Relaxed structures: Mg2Ga2S5

A second layer was laid on a sheet of Mg2Ga2S5, in different stackings. The atoms and the in-plane lattice relaxed, and the threefold axis kept the layers from sliding.

A sheet of Mg2Ga2S5, relaxed in HSE06+D3 (VASP):
9
Lattice="3.6861 0 0 -1.843 3.1922 0 0 0 25.1786" pbc="T T F"
S 1.843 1.064 6.579
Ga 0 2.128 7.574
S 0 2.128 9.752
Mg 1.843 1.064 11.086
S 0 0 12.589
Mg 0 2.128 14.092
S 1.843 1.064 15.426
Ga 1.843 1.064 17.605
S 0 2.128 18.599

A sheet of Mg2Ga2S5, relaxed in rVV10 (our DFT code):
9
Lattice="3.7412 0 0 -1.8706 3.24 0 0 0 25.1786" pbc="T T F"
S 1.871 1.08 6.493
Ga 0 2.16 7.514
S 0 2.16 9.73
Mg 1.871 1.08 11.062
S 0 0 12.589
Mg 0 2.16 14.117
S 1.871 1.08 15.449
Ga 1.871 1.08 17.665
S 0 2.16 18.686

A sheet of Mg2Ga2S5, relaxed in r2SCAN+D3(BJ) (our DFT code):
9
Lattice="3.6825 0 0 -1.8413 3.1892 0 0 0 25.1786" pbc="T T F"
S 1.841 1.063 6.573
Ga 0 2.126 7.567
S 0 2.126 9.744
Mg 1.841 1.063 11.084
S 0 0 12.589
Mg 0 2.126 14.095
S 1.841 1.063 15.434
Ga 1.841 1.063 17.611
S 0 2.126 18.606

A sheet of Mg2Ga2S5, relaxed in r2SCAN+D4 (our DFT code):
9
Lattice="3.6875 0 0 -1.8438 3.1935 0 0 0 25.1786" pbc="T T F"
S 1.844 1.064 6.57
Ga 0 2.129 7.563
S 0 2.129 9.741
Mg 1.844 1.064 11.081
S 0 0 12.589
Mg 0 2.129 14.098
S 1.844 1.064 15.437
Ga 1.844 1.064 17.615
S 0 2.129 18.609

A sheet of Mg2Ga2S5, two layers, parallel, S over Ga, relaxed in HSE06+D3 (VASP):
18
Lattice="3.6861 0 0 -1.843 3.1922 0 0 0 40.3876" pbc="T T F"
S 0 0 6.527
Ga 1.843 1.064 7.522
S 1.843 1.064 9.7
Mg 0 0 11.032
S 0 2.128 12.534
Mg 1.843 1.064 14.035
S 0 0 15.367
Ga 0 0 17.544
S 1.843 1.064 18.533
S 0 0 21.855
Ga 1.843 1.064 22.843
S 1.843 1.064 25.021
Mg 0 0 26.352
S 0 2.128 27.854
Mg 1.843 1.064 29.355
S 0 0 30.688
Ga 0 0 32.866
S 1.843 1.064 33.861

A sheet of Mg2Ga2S5, two layers, parallel, S over Ga, relaxed in rVV10 (our DFT code):
18
Lattice="3.7433 0 0 -1.8716 3.2418 0 0 0 40.3876" pbc="T T F"
S 0 0 6.474
Ga 1.872 1.081 7.494
S 1.872 1.081 9.71
Mg 0 0 11.04
S 0 2.161 12.567
Mg 1.872 1.081 14.094
S 0 0 15.423
Ga 0 0 17.638
S 1.872 1.081 18.655
S 0 0 21.733
Ga 1.872 1.081 22.749
S 1.872 1.081 24.965
Mg 0 0 26.294
S 0 2.161 27.821
Mg 1.872 1.081 29.347
S 0 0 30.678
Ga 0 0 32.893
S 1.872 1.081 33.914

A sheet of Mg2Ga2S5, two layers, parallel, S over Ga, relaxed in r2SCAN+D3(BJ) (our DFT code):
18
Lattice="3.6831 0 0 -1.8416 3.1897 0 0 0 40.3876" pbc="T T F"
S 0 0 6.572
Ga 1.842 1.063 7.566
S 1.842 1.063 9.743
Mg 0 0 11.083
S 0 2.126 12.588
Mg 1.842 1.063 14.093
S 0 0 15.431
Ga 0 0 17.608
S 1.842 1.063 18.597
S 0 0 21.79
Ga 1.842 1.063 22.78
S 1.842 1.063 24.956
Mg 0 0 26.295
S 0 2.126 27.8
Mg 1.842 1.063 29.305
S 0 0 30.644
Ga 0 0 32.821
S 1.842 1.063 33.816

A sheet of Mg2Ga2S5, two layers, parallel, S over Ga, relaxed in r2SCAN+D4 (our DFT code):
18
Lattice="3.6878 0 0 -1.8439 3.1937 0 0 0 40.3876" pbc="T T F"
S 0 0 6.53
Ga 1.844 1.065 7.523
S 1.844 1.065 9.701
Mg 0 0 11.042
S 0 2.129 12.552
Mg 1.844 1.065 14.061
S 0 0 15.402
Ga 0 0 17.581
S 1.844 1.065 18.571
S 0 0 21.817
Ga 1.844 1.065 22.807
S 1.844 1.065 24.985
Mg 0 0 26.327
S 0 2.129 27.836
Mg 1.844 1.065 29.346
S 0 0 30.686
Ga 0 0 32.865
S 1.844 1.065 33.858

A sheet of Mg2Ga2S5, two layers, parallel, S over S, relaxed in HSE06+D3 (VASP):
18
Lattice="3.6843 0 0 -1.8422 3.1907 0 0 0 41.0876" pbc="T T F"
S 0 0 6.588
Ga 1.842 1.064 7.583
S 1.842 1.064 9.762
Mg 0 0 11.096
S 0 2.127 12.599
Mg 1.842 1.064 14.102
S 0 0 15.436
Ga 0 0 17.614
S 1.842 1.064 18.607
S 1.842 1.064 22.481
Ga 0 2.127 23.474
S 0 2.127 25.652
Mg 1.842 1.064 26.985
S 0 0 28.488
Mg 0 2.127 29.992
S 1.842 1.064 31.326
Ga 1.842 1.064 33.504
S 0 2.127 34.5

A sheet of Mg2Ga2S5, two layers, parallel, S over S, relaxed in rVV10 (our DFT code):
18
Lattice="3.7413 0 0 -1.8707 3.2401 0 0 0 41.0876" pbc="T T F"
S 0 0 6.525
Ga 1.871 1.08 7.546
S 1.871 1.08 9.761
Mg 0 0 11.091
S 0 2.16 12.618
Mg 1.871 1.08 14.145
S 0 0 15.473
Ga 0 0 17.687
S 1.871 1.08 18.707
S 1.871 1.08 22.381
Ga 0 2.16 23.4
S 0 2.16 25.615
Mg 1.871 1.08 26.943
S 0 0 28.47
Mg 0 2.16 29.996
S 1.871 1.08 31.326
Ga 1.871 1.08 33.542
S 0 2.16 34.563

A sheet of Mg2Ga2S5, two layers, parallel, S over S, relaxed in r2SCAN+D3(BJ) (our DFT code):
18
Lattice="3.6814 0 0 -1.8407 3.1882 0 0 0 41.0876" pbc="T T F"
S 0 0 6.589
Ga 1.841 1.063 7.584
S 1.841 1.063 9.761
Mg 0 0 11.101
S 0 2.125 12.606
Mg 1.841 1.063 14.112
S 0 0 15.451
Ga 0 0 17.627
S 1.841 1.063 18.62
S 1.841 1.063 22.467
Ga 0 2.125 23.461
S 0 2.125 25.637
Mg 1.841 1.063 26.976
S 0 0 28.481
Mg 0 2.125 29.987
S 1.841 1.063 31.326
Ga 1.841 1.063 33.503
S 0 2.125 34.498

A sheet of Mg2Ga2S5, two layers, parallel, S over S, relaxed in r2SCAN+D4 (our DFT code):
18
Lattice="3.687 0 0 -1.8435 3.193 0 0 0 41.0876" pbc="T T F"
S 0 0 6.577
Ga 1.844 1.064 7.571
S 1.844 1.064 9.749
Mg 0 0 11.089
S 0 2.129 12.597
Mg 1.844 1.064 14.105
S 0 0 15.444
Ga 0 0 17.621
S 1.844 1.064 18.613
S 1.844 1.064 22.474
Ga 0 2.129 23.466
S 0 2.129 25.644
Mg 1.844 1.064 26.983
S 0 0 28.491
Mg 0 2.129 29.999
S 1.844 1.064 31.338
Ga 1.844 1.064 33.516
S 0 2.129 34.51

A sheet of Mg2Ga2S5, two layers, parallel, S over a deeper S, relaxed in HSE06+D3 (VASP):
18
Lattice="3.686 0 0 -1.843 3.1922 0 0 0 40.3876" pbc="T T F"
S 0 0 6.551
Ga 1.843 1.064 7.546
S 1.843 1.064 9.724
Mg 0 0 11.056
S 0 2.128 12.557
Mg 1.843 1.064 14.056
S 0 0 15.387
Ga 0 0 17.563
S 1.843 1.064 18.552
S 0 2.128 21.836
Ga 0 0 22.825
S 0 0 25.001
Mg 0 2.128 26.331
S 1.843 1.064 27.831
Mg 0 0 29.331
S 0 2.128 30.664
Ga 0 2.128 32.842
S 0 0 33.836

A sheet of Mg2Ga2S5, two layers, parallel, S over a deeper S, relaxed in rVV10 (our DFT code):
18
Lattice="3.7433 0 0 -1.8716 3.2418 0 0 0 40.3876" pbc="T T F"
S 0 0 6.49
Ga 1.872 1.081 7.51
S 1.872 1.081 9.726
Mg 0 0 11.058
S 0 2.161 12.585
Mg 1.872 1.081 14.113
S 0 0 15.444
Ga 0 0 17.66
S 1.872 1.081 18.678
S 0 2.161 21.71
Ga 0 0 22.728
S 0 0 24.944
Mg 0 2.161 26.275
S 1.872 1.081 27.802
Mg 0 0 29.33
S 0 2.161 30.661
Ga 0 2.161 32.877
S 0 0 33.897

A sheet of Mg2Ga2S5, two layers, parallel, S over a deeper S, relaxed in r2SCAN+D3(BJ) (our DFT code):
18
Lattice="3.6827 0 0 -1.8413 3.1893 0 0 0 40.3876" pbc="T T F"
S 0 0 6.575
Ga 1.841 1.063 7.57
S 1.841 1.063 9.747
Mg 0 0 11.086
S 0 2.126 12.592
Mg 1.841 1.063 14.098
S 0 0 15.437
Ga 0 0 17.614
S 1.841 1.063 18.605
S 0 2.126 21.782
Ga 0 0 22.774
S 0 0 24.951
Mg 0 2.126 26.29
S 1.841 1.063 27.796
Mg 0 0 29.302
S 0 2.126 30.641
Ga 0 2.126 32.818
S 0 0 33.813

A sheet of Mg2Ga2S5, two layers, parallel, S over a deeper S, relaxed in r2SCAN+D4 (our DFT code):
18
Lattice="3.6883 0 0 -1.8441 3.1941 0 0 0 40.3876" pbc="T T F"
S 0 0 6.561
Ga 1.844 1.065 7.554
S 1.844 1.065 9.732
Mg 0 0 11.072
S 0 2.129 12.581
Mg 1.844 1.065 14.09
S 0 0 15.43
Ga 0 0 17.608
S 1.844 1.065 18.598
S 0 2.129 21.789
Ga 0 0 22.78
S 0 0 24.958
Mg 0 2.129 26.298
S 1.844 1.065 27.807
Mg 0 0 29.315
S 0 2.129 30.655
Ga 0 2.129 32.833
S 0 0 33.826

A sheet of Mg2Ga2S5, two layers, turned 180°, S over S, relaxed in HSE06+D3 (VASP):
18
Lattice="3.6842 0 0 -1.8421 3.1906 0 0 0 41.0876" pbc="T T F"
S 0 0 6.585
Ga 1.842 1.064 7.58
S 1.842 1.064 9.759
Mg 0 0 11.093
S 0 2.127 12.597
Mg 1.842 1.064 14.1
S 0 0 15.434
Ga 0 0 17.612
S 1.842 1.064 18.605
S 1.842 1.064 22.483
Ga 0 0 23.476
S 0 0 25.654
Mg 1.842 1.064 26.988
S 0 2.127 28.491
Mg 0 0 29.994
S 1.842 1.064 31.329
Ga 1.842 1.064 33.507
S 0 0 34.503

A sheet of Mg2Ga2S5, two layers, turned 180°, S over S, relaxed in rVV10 (our DFT code):
18
Lattice="3.7411 0 0 -1.8705 3.2399 0 0 0 41.0876" pbc="T T F"
S 0 0 6.517
Ga 1.871 1.08 7.538
S 1.871 1.08 9.754
Mg 0 0 11.084
S 0 2.16 12.611
Mg 1.871 1.08 14.138
S 0 0 15.466
Ga 0 0 17.681
S 1.871 1.08 18.701
S 1.871 1.08 22.387
Ga 0 0 23.407
S 0 0 25.621
Mg 1.871 1.08 26.95
S 0 2.16 28.476
Mg 0 0 30.003
S 1.871 1.08 31.334
Ga 1.871 1.08 33.549
S 0 0 34.57

A sheet of Mg2Ga2S5, two layers, turned 180°, S over S, relaxed in r2SCAN+D3(BJ) (our DFT code):
18
Lattice="3.6813 0 0 -1.8407 3.1881 0 0 0 41.0876" pbc="T T F"
S 0 0 6.583
Ga 1.841 1.063 7.578
S 1.841 1.063 9.755
Mg 0 0 11.095
S 0 2.125 12.6
Mg 1.841 1.063 14.106
S 0 0 15.445
Ga 0 0 17.621
S 1.841 1.063 18.615
S 1.841 1.063 22.473
Ga 0 0 23.466
S 0 0 25.643
Mg 1.841 1.063 26.982
S 0 2.125 28.487
Mg 0 0 29.993
S 1.841 1.063 31.333
Ga 1.841 1.063 33.51
S 0 0 34.505

A sheet of Mg2Ga2S5, two layers, turned 180°, S over S, relaxed in r2SCAN+D4 (our DFT code):
18
Lattice="3.6869 0 0 -1.8435 3.193 0 0 0 41.0876" pbc="T T F"
S 0 0 6.575
Ga 1.843 1.064 7.568
S 1.843 1.064 9.747
Mg 0 0 11.086
S 0 2.129 12.594
Mg 1.843 1.064 14.102
S 0 0 15.441
Ga 0 0 17.619
S 1.843 1.064 18.611
S 1.843 1.064 22.476
Ga 0 0 23.468
S 0 0 25.646
Mg 1.843 1.064 26.985
S 0 2.129 28.493
Mg 0 0 30.002
S 1.843 1.064 31.341
Ga 1.843 1.064 33.519
S 0 0 34.513
